Relaxed structures: Au8Sn

In Au8Sn, a fraction x of the Au atoms was replaced by Ag. Every composition used one cell of 9 atoms with 8 of these sites, and the atoms and the lattice relaxed.

Au8Sn (I4/mmm), relaxed in MS-B86bl (VASP):
{"group": "I4/mmm", "cell": {"a": 8.753, "c": 4.145}, "sites": [["Au", "8h", 0.1679, 0.1679, 0.5], ["Au", "8i", 0, 0.3348, 0], ["Sn", "2a", 0, 0, 0]]}

Au8Sn (I4/mmm), relaxed in HSE06 (our DFT code):
{"group": "I4/mmm", "cell": {"a": 8.925, "c": 4.097}, "sites": [["Au", "8h", 0.1678, 0.1678, 0.5], ["Au", "8i", 0, 0.3351, 0], ["Sn", "2a", 0, 0, 0]]}

Au8Sn (I4/mmm), relaxed in HSE12s (our DFT code):
{"group": "I4/mmm", "cell": {"a": 8.93, "c": 4.099}, "sites": [["Au", "8h", 0.1678, 0.1678, 0.5], ["Au", "8i", 0, 0.3351, 0], ["Sn", "2a", 0, 0, 0]]}

Au8Sn (I4/mmm), relaxed in vdW-DF2 (SIESTA):
{"group": "I4/mmm", "cell": {"a": 9.545, "c": 4.267}, "sites": [["Au", "8h", 0.1705, 0.1705, 0.5], ["Au", "8i", 0, 0.3365, 0], ["Sn", "2a", 0, 0, 0]]}

Ag2Au6Sn (Imm2), relaxed in PBEsol (our DFT code):
{"group": "Imm2", "cell": {"a": 4.142, "b": 8.705, "c": 8.73}, "sites": [["Ag", "4d", 0, 0.33, 0.3292], ["Au", "2a", 0, 0, 0.3388], ["Au", "2a", 0, 0, 0.6704], ["Au", "4d", 0, 0.3321, 0.6657], ["Au", "4d", 0, 0.3347, 0.9995], ["Sn", "2a", 0, 0, 0.002]]}

Ag2Au6Sn (Imm2), relaxed in HSE06 (our DFT code):
{"group": "Imm2", "cell": {"a": 4.172, "b": 8.826, "c": 8.859}, "sites": [["Ag", "4d", 0, 0.3294, 0.3287], ["Au", "2a", 0, 0, 0.3397], ["Au", "2a", 0, 0, 0.6707], ["Au", "4d", 0, 0.333, 0.6646], ["Au", "4d", 0, 0.3351, 0.9997], ["Sn", "2a", 0, 0, 0.0036]]}

Ag2Au6Sn (Imm2), relaxed in HSE12s (our DFT code):
{"group": "Imm2", "cell": {"a": 4.173, "b": 8.84, "c": 8.867}, "sites": [["Ag", "4d", 0, 0.3293, 0.3286], ["Au", "2a", 0, 0, 0.3397], ["Au", "2a", 0, 0, 0.6706], ["Au", "4d", 0, 0.3331, 0.6645], ["Au", "4d", 0, 0.3352, 0.9997], ["Sn", "2a", 0, 0, 0.0041]]}

Ag2Au6Sn (Imm2), relaxed in vdW-DF2 (SIESTA):
{"group": "Imm2", "cell": {"a": 4.355, "b": 9.458, "c": 9.391}, "sites": [["Ag", "4d", 0, 0.3262, 0.3261], ["Au", "2a", 0, 0, 0.3406], ["Au", "2a", 0, 0, 0.6731], ["Au", "4d", 0, 0.3287, 0.666], ["Au", "4d", 0, 0.3362, 0.9987], ["Sn", "2a", 0, 0, 0.0048]]}

Ag4Au4Sn (Imm2), relaxed in PBEsol (our DFT code):
{"group": "Imm2", "cell": {"a": 4.086, "b": 8.753, "c": 8.77}, "sites": [["Ag", "2a", 0, 0, 0.3379], ["Ag", "2a", 0, 0, 0.6668], ["Ag", "4d", 0, 0.3305, 0.3293], ["Au", "4d", 0, 0.3316, 0.6674], ["Au", "4d", 0, 0.3363, 0.9999], ["Sn", "2a", 0, 0, 0.0019]]}

Ag4Au4Sn (Imm2), relaxed in MS-B86bl (VASP):
{"group": "Imm2", "cell": {"a": 4.114, "b": 8.776, "c": 8.817}, "sites": [["Ag", "2a", 0, 0, 0.3385], ["Ag", "2a", 0, 0, 0.6671], ["Ag", "4d", 0, 0.3305, 0.3291], ["Au", "4d", 0, 0.3321, 0.6663], ["Au", "4d", 0, 0.3359, 0.9996], ["Sn", "2a", 0, 0, 0.0044]]}

Ag4Au4Sn (Imm2), relaxed in HSE06 (our DFT code):
{"group": "Imm2", "cell": {"a": 4.127, "b": 8.855, "c": 8.954}, "sites": [["Ag", "2a", 0, 0, 0.339], ["Ag", "2a", 0, 0, 0.6667], ["Ag", "4d", 0, 0.3297, 0.3288], ["Au", "4d", 0, 0.3326, 0.6662], ["Au", "4d", 0, 0.3359, 0.0001], ["Sn", "2a", 0, 0, 0.0039]]}

Ag4Au4Sn (Imm2), relaxed in HSE12s (our DFT code):
{"group": "Imm2", "cell": {"a": 4.128, "b": 8.865, "c": 8.978}, "sites": [["Ag", "2a", 0, 0, 0.3392], ["Ag", "2a", 0, 0, 0.6666], ["Ag", "4d", 0, 0.3296, 0.3286], ["Au", "4d", 0, 0.3328, 0.6661], ["Au", "4d", 0, 0.3357, 0.0002], ["Sn", "2a", 0, 0, 0.0045]]}

Ag4Au4Sn (Imm2), relaxed in vdW-DF2 (SIESTA):
{"group": "Imm2", "cell": {"a": 4.301, "b": 9.414, "c": 9.506}, "sites": [["Ag", "2a", 0, 0, 0.3393], ["Ag", "2a", 0, 0, 0.6642], ["Ag", "4d", 0, 0.3299, 0.3264], ["Au", "4d", 0, 0.3285, 0.6705], ["Au", "4d", 0, 0.3374, 0.9993], ["Sn", "2a", 0, 0, 0.004]]}

Ag7AuSn (Imm2), relaxed in PBEsol (our DFT code):
{"group": "Imm2", "cell": {"a": 4.081, "b": 8.755, "c": 8.725}, "sites": [["Ag", "2a", 0, 0, 0.6631], ["Ag", "4d", 0, 0.33, 0.6693], ["Ag", "4d", 0, 0.3312, 0.3311], ["Ag", "4d", 0, 0.336, 0.0002], ["Au", "2a", 0, 0, 0.3351], ["Sn", "2a", 0, 0, 0.0004]]}

Ag7AuSn (Imm2), relaxed in HSE06 (our DFT code):
{"group": "Imm2", "cell": {"a": 4.149, "b": 8.933, "c": 8.866}, "sites": [["Ag", "2a", 0, 0, 0.6625], ["Ag", "4d", 0, 0.3305, 0.6694], ["Ag", "4d", 0, 0.3312, 0.3317], ["Ag", "4d", 0, 0.3364, 0.9998], ["Au", "2a", 0, 0, 0.3345], ["Sn", "2a", 0, 0, 0.0012]]}

Ag7AuSn (Imm2), relaxed in HSE12s (our DFT code):
{"group": "Imm2", "cell": {"a": 4.163, "b": 8.952, "c": 8.874}, "sites": [["Ag", "2a", 0, 0, 0.6624], ["Ag", "4d", 0, 0.3305, 0.6695], ["Ag", "4d", 0, 0.3311, 0.3319], ["Ag", "4d", 0, 0.3366, 0.9996], ["Au", "2a", 0, 0, 0.3343], ["Sn", "2a", 0, 0, 0.0014]]}

Ag7AuSn (Imm2), relaxed in vdW-DF2 (SIESTA):
{"group": "Imm2", "cell": {"a": 4.308, "b": 9.434, "c": 9.381}, "sites": [["Ag", "2a", 0, 0, 0.662], ["Ag", "4d", 0, 0.3265, 0.6715], ["Ag", "4d", 0, 0.3292, 0.3283], ["Ag", "4d", 0, 0.3375, 0.0004], ["Au", "2a", 0, 0, 0.337], ["Sn", "2a", 0, 0, 0.0007]]}

Ag8Sn (I4/mmm), relaxed in PBEsol (our DFT code):
{"group": "I4/mmm", "cell": {"a": 8.759, "c": 4.059}, "sites": [["Ag", "8h", 0.1694, 0.1694, 0.5], ["Ag", "8i", 0, 0.3364, 0], ["Sn", "2a", 0, 0, 0]]}

Ag8Sn (I4/mmm), relaxed in MS-B86bl (VASP):
{"group": "I4/mmm", "cell": {"a": 8.834, "c": 4.1}, "sites": [["Ag", "8h", 0.169, 0.169, 0.5], ["Ag", "8i", 0, 0.3363, 0], ["Sn", "2a", 0, 0, 0]]}

Ag8Sn (I4/mmm), relaxed in HSE12s (our DFT code):
{"group": "I4/mmm", "cell": {"a": 8.982, "c": 4.117}, "sites": [["Ag", "8h", 0.1691, 0.1691, 0.5], ["Ag", "8i", 0, 0.3364, 0], ["Sn", "2a", 0, 0, 0]]}

Ag8Sn (I4/mmm), relaxed in vdW-DF2 (SIESTA):
{"group": "I4/mmm", "cell": {"a": 9.427, "c": 4.278}, "sites": [["Ag", "8h", 0.172, 0.172, 0.5], ["Ag", "8i", 0, 0.3382, 0], ["Sn", "2a", 0, 0, 0]]}
